Relaxed structures: GeSiO4

Biaxial strain was applied to GeSiO4 in the (0001) plane. Positive strain is tensile. The atoms and the rest of the lattice relaxed, so that the only stress is the imposed one.

GeSiO4 (P321), unstable to distortion according to a learned potential, relaxed in PBE (GPAW):
{"group": "P321", "cell": {"a": 5.159, "c": 9.017}, "sites": [["Ge", "2d", "1/3", "2/3", 0.0658], ["O", "2d", "1/3", "2/3", 0.2596], ["O", "3e", 0, 0.3518, 0], ["O", "3f", 0, 0.5786, 0.5], ["Si", "2d", "1/3", "2/3", 0.44]]}

GeSiO4 (P321), -0.8% biaxial strain in the (0001) plane, relaxed in r2SCAN (VASP):
{"group": "P321", "cell": {"a": 5.064, "c": 8.909}, "sites": [["Ge", "2d", "1/3", "2/3", 0.0667], ["O", "2d", "1/3", "2/3", 0.2594], ["O", "3e", 0, 0.3542, 0], ["O", "3f", 0, 0.5812, 0.5], ["Si", "2d", "1/3", "2/3", 0.4394]]}

GeSiO4 (P321), -0.8% biaxial strain in the (0001) plane, relaxed in PBE (GPAW):
{"group": "P321", "cell": {"a": 5.117, "c": 9.039}, "sites": [["Ge", "2d", "1/3", "2/3", 0.0665], ["O", "2d", "1/3", "2/3", 0.2598], ["O", "3e", 0, 0.3476, 0], ["O", "3f", 0, 0.5864, 0.5], ["Si", "2d", "1/3", "2/3", 0.4397]]}

GeSiO4 (P321), -1.6% biaxial strain in the (0001) plane, relaxed in r2SCAN (VASP):
{"group": "P321", "cell": {"a": 5.023, "c": 8.931}, "sites": [["Ge", "2d", "1/3", "2/3", 0.0674], ["O", "2d", "1/3", "2/3", 0.2596], ["O", "3e", 0, 0.35, 0], ["O", "3f", 0, 0.5889, 0.5], ["Si", "2d", "1/3", "2/3", 0.4392]]}

GeSiO4 (P321), -1.6% biaxial strain in the (0001) plane, relaxed in PBE (GPAW):
{"group": "P321", "cell": {"a": 5.076, "c": 9.062}, "sites": [["Ge", "2d", "1/3", "2/3", 0.0672], ["O", "2d", "1/3", "2/3", 0.26], ["O", "3e", 0, 0.3436, 0], ["O", "3f", 0, 0.5937, 0.5], ["Si", "2d", "1/3", "2/3", 0.4394]]}

GeSiO4 (P321), -2.4% biaxial strain in the (0001) plane, relaxed in r2SCAN (VASP):
{"group": "P321", "cell": {"a": 4.982, "c": 8.955}, "sites": [["Ge", "2d", "1/3", "2/3", 0.0682], ["O", "2d", "1/3", "2/3", 0.2599], ["O", "3e", 0, 0.3461, 0], ["O", "3f", 0, 0.5961, 0.5], ["Si", "2d", "1/3", "2/3", 0.4389]]}

GeSiO4 (P321), -2.4% biaxial strain in the (0001) plane, relaxed in PBE (GPAW):
{"group": "P321", "cell": {"a": 5.035, "c": 9.087}, "sites": [["Ge", "2d", "1/3", "2/3", 0.0679], ["O", "2d", "1/3", "2/3", 0.2602], ["O", "3e", 0, 0.3398, 0], ["O", "3f", 0, 0.6005, 0.5], ["Si", "2d", "1/3", "2/3", 0.4391]]}

GeSiO4 (P321), -2.4% biaxial strain in the (0001) plane, other dimensions held, relaxed in r2SCAN (VASP):
{"group": "P321", "cell": {"a": 4.982, "c": 8.888}, "sites": [["Ge", "2d", "1/3", "2/3", 0.0671], ["O", "2d", "1/3", "2/3", 0.2596], ["O", "3e", 0, 0.3445, 0], ["O", "3f", 0, 0.5976, 0.5], ["Si", "2d", "1/3", "2/3", 0.4394]]}

GeSiO4 (P321), -2.4% biaxial strain in the (0001) plane, other dimensions held, relaxed in PBE (GPAW):
{"group": "P321", "cell": {"a": 5.035, "c": 9.017}, "sites": [["Ge", "2d", "1/3", "2/3", 0.0668], ["O", "2d", "1/3", "2/3", 0.26], ["O", "3e", 0, 0.3383, 0], ["O", "3f", 0, 0.602, 0.5], ["Si", "2d", "1/3", "2/3", 0.4397]]}
